Relaxed structures: TiTaW2

In TiTaW2, every Ti atom was replaced by Nb or Ag. Each began in the structure of TiTaW2, and the atoms and the lattice relaxed within its symmetry.

TiTaW2 (Cmm2), relaxed in rev-vdW-DF2 (CP2K):
{"group": "Cmm2", "cell": {"a": 3.191, "b": 4.562, "c": 9.068}, "sites": [["Ta", "2b", 0, 0.5, 0.7539], ["Ti", "2a", 0, 0, 0.4923], ["W", "2a", 0, 0, 0.0066], ["W", "2b", 0, 0.5, 0.2472]]}

NbTaW2 (Cmm2), relaxed in r2SCAN (our DFT code):
{"group": "Cmm2", "cell": {"a": 3.212, "b": 4.605, "c": 9.1}, "sites": [["Nb", "2a", 0, 0, 0.4937], ["Ta", "2b", 0, 0.5, 0.757], ["W", "2a", 0, 0, 0.0059], ["W", "2b", 0, 0.5, 0.2434]]}

NbTaW2 (Cmm2), relaxed in rev-vdW-DF2 (CP2K):
{"group": "Cmm2", "cell": {"a": 3.215, "b": 4.591, "c": 9.13}, "sites": [["Nb", "2a", 0, 0, 0.494], ["Ta", "2b", 0, 0.5, 0.7571], ["W", "2a", 0, 0, 0.0056], ["W", "2b", 0, 0.5, 0.2433]]}
